Relaxed structures: Al3P2As

One point defect at a time was put into Al3P2As: Al vacancy (next to 2 As and 2 P); P interstitial; Li interstitial. The perfect cell has 30 atoms. Its lattice was held, and the atoms relaxed.

A neutral Al vacancy (next to 2 As and 2 P) in Al3P2As (Imm2), 30-atom cell, relaxed in r2SCAN (VASP):
29
Lattice="5.8756 5.8747 2.769 5.8756 -5.8747 2.769 7.8342 0 -5.538" pbc="T T T"
Al 9.749 -2.017 -2.809
Al 9.749 2.017 -2.809
P 9.797 -3.923 -1.362
P 13.707 -3.913 -1.393
As 5.783 0 -1.369
As 9.793 0 -1.394
As 13.806 0 -1.393
P 9.797 3.923 -1.362
P 13.707 3.913 -1.393
Al 11.78 -3.886 -0.053
Al 11.78 3.886 -0.053
Al 7.811 -3.885 -0.027
Al 11.79 0 0.049
Al 7.811 3.885 -0.027
Al 3.758 0 0.092
Al 7.806 0 0.06
Al 15.819 0 0.08
P 3.898 -1.973 1.397
P 7.843 -1.964 1.387
P 11.762 -1.981 1.36
P 3.898 1.973 1.397
P 7.843 1.964 1.387
P 11.762 1.981 1.36
Al 5.88 -2.044 2.737
Al 9.827 -2.006 2.734
Al 5.88 2.044 2.737
Al 9.827 2.006 2.734
As 10.042 0 4.156
As 13.45 0 4.176

A neutral Al vacancy (next to 2 As and 2 P) in Al3P2As (Imm2), 30-atom cell, relaxed in PBEsol (GPAW):
29
Lattice="5.8817 5.88 2.7712 5.8817 -5.88 2.7712 7.8422 0 -5.5424" pbc="T T T"
Al 9.731 -2.027 -2.814
Al 9.731 2.027 -2.814
P 13.719 -4.008 -1.445
P 9.805 -3.934 -1.359
As 5.736 0 -1.36
As 9.802 0 -1.394
As 13.868 0 -1.4
P 9.805 3.934 -1.359
P 13.719 4.008 -1.445
Al 11.807 -3.902 -0.07
Al 11.807 3.902 -0.07
Al 7.811 -3.906 -0.017
Al 11.827 0 0.039
Al 7.811 3.906 -0.017
Al 3.693 0 0.114
Al 7.794 0 0.06
Al 15.9 0 0.077
P 11.788 -1.994 1.342
P 11.788 1.994 1.342
P 3.891 -1.985 1.409
P 7.857 -1.969 1.397
P 3.891 1.985 1.409
P 7.857 1.969 1.397
Al 9.858 -2.003 2.731
Al 9.858 2.003 2.731
Al 5.888 -2.066 2.755
Al 5.888 2.066 2.755
As 10.221 0 4.182
As 13.286 0 4.229

A neutral P interstitial in Al3P2As (Imm2), 30-atom cell, relaxed in r2SCAN (VASP):
31
Lattice="5.8756 5.8747 2.769 5.8756 -5.8747 2.769 7.8342 0 -5.538" pbc="T T T"
Al 7.823 -0.04 -5.448
Al 9.806 -1.992 -2.805
Al 9.873 1.99 -2.818
Al 13.612 -1.986 -2.729
P 10.524 -4.229 -2.048
P 13.831 -3.922 -1.387
As 1.949 -0.008 -1.354
As 5.87 0.026 -1.439
As 9.792 0.018 -1.369
As 13.611 0.023 -1.381
P 9.817 3.852 -1.376
P 13.711 3.867 -1.347
P 9.461 -3.144 -0.587
Al 15.674 -0.314 -0.206
Al 11.859 -3.852 -0.089
Al 3.943 0.022 0.035
Al 7.87 3.89 -0.012
Al 11.757 3.875 -0.019
Al 7.793 0.002 0.058
Al 11.723 -0.011 0.122
Al 7.432 -3.816 0.184
P 3.906 -1.948 1.35
P 11.858 -1.994 1.374
P 3.963 1.966 1.357
P 7.806 1.972 1.38
P 11.599 1.976 1.384
P 7.706 -1.875 1.514
Al 9.833 -2.098 2.602
Al 5.879 2.008 2.728
Al 9.701 1.972 2.769
As 9.882 -0.137 4.022

A neutral P interstitial in Al3P2As (Imm2), 30-atom cell, relaxed in PBEsol (GPAW):
31
Lattice="5.8817 5.88 2.7712 5.8817 -5.88 2.7712 7.8422 0 -5.5424" pbc="T T T"
Al 7.821 -0.038 -5.453
Al 9.812 -1.994 -2.823
Al 9.896 1.996 -2.818
Al 13.615 -1.99 -2.722
P 10.557 -4.211 -2.056
P 13.859 -3.929 -1.388
As 1.95 -0.004 -1.354
As 5.876 0.025 -1.444
As 9.8 0.007 -1.373
As 13.612 0.032 -1.38
P 9.827 3.856 -1.37
P 13.721 3.868 -1.353
P 9.482 -3.099 -0.559
Al 15.68 -0.311 -0.2
Al 11.892 -3.859 -0.089
Al 3.949 0.026 0.036
Al 7.886 3.892 -0.002
Al 11.772 3.873 -0.019
Al 7.8 -0.01 0.058
Al 11.727 -0.018 0.131
Al 7.432 -3.819 0.173
P 3.911 -1.948 1.348
P 11.881 -2.004 1.378
P 3.972 1.974 1.354
P 7.818 1.965 1.378
P 11.593 1.974 1.383
P 7.705 -1.881 1.518
Al 9.84 -2.115 2.577
Al 5.89 2.013 2.722
Al 9.702 1.968 2.786
As 9.885 -0.15 4.023

A neutral Li interstitial in Al3P2As (Imm2), 30-atom cell, relaxed in r2SCAN (VASP):
31
Lattice="5.8756 5.8747 2.769 5.8756 -5.8747 2.769 7.8342 0 -5.538" pbc="T T T"
Al 9.73 -2.073 -2.797
Al 9.71 1.943 -2.79
Al 13.645 1.942 -2.726
Al 13.641 5.812 -2.706
P 9.72 -3.968 -1.386
P 13.656 -3.969 -1.392
As 5.812 -0.088 -1.404
As 9.746 -0.066 -1.397
As 13.649 -0.082 -1.377
P 9.747 3.846 -1.392
P 13.651 3.86 -1.37
Al 11.687 -3.93 -0.083
Al 7.772 -3.928 -0.034
Li 5.813 1.899 0.014
Al 7.818 3.848 -0.031
Al 11.692 3.771 -0.047
Al 3.815 -0.102 0.069
Al 7.812 -0.099 0.061
Al 15.605 -0.057 0.067
Al 11.69 -0.045 0.06
P 3.848 -2.043 1.394
P 7.758 -2.04 1.386
P 11.688 -2.027 1.385
P 3.853 1.907 1.396
P 7.774 1.907 1.393
P 11.689 1.904 1.393
As 7.761 5.826 1.379
Al 5.804 -2.071 2.735
Al 9.684 -2.024 2.744
Al 9.746 1.945 2.748
As 9.725 -0.048 4.156

A neutral Li interstitial in Al3P2As (Imm2), 30-atom cell, relaxed in PBEsol (GPAW):
31
Lattice="5.8817 5.88 2.7712 5.8817 -5.88 2.7712 7.8422 0 -5.5424" pbc="T T T"
Al 9.74 -2.079 -2.799
Al 9.715 1.946 -2.791
Al 13.66 1.945 -2.731
Al 13.655 5.816 -2.706
P 9.73 -3.972 -1.384
P 13.669 -3.973 -1.393
As 5.818 -0.097 -1.413
As 9.756 -0.067 -1.401
As 13.665 -0.085 -1.38
P 9.756 3.849 -1.393
P 13.667 3.863 -1.37
Al 11.7 -3.932 -0.081
Al 11.704 3.763 -0.053
Al 7.782 -3.929 -0.034
Li 5.817 1.904 0.006
Al 7.825 3.85 -0.031
Al 3.822 -0.1 0.071
Al 7.817 -0.097 0.063
Al 15.622 -0.057 0.07
Al 11.702 -0.039 0.058
P 3.852 -2.044 1.397
P 7.764 -2.042 1.389
P 11.7 -2.021 1.383
P 3.852 1.91 1.403
P 7.786 1.909 1.399
P 11.703 1.905 1.398
Al 5.81 -2.076 2.736
Al 9.694 -2.028 2.745
Al 9.758 1.95 2.751
As 9.736 -0.047 4.16
As 13.65 -0.047 4.152
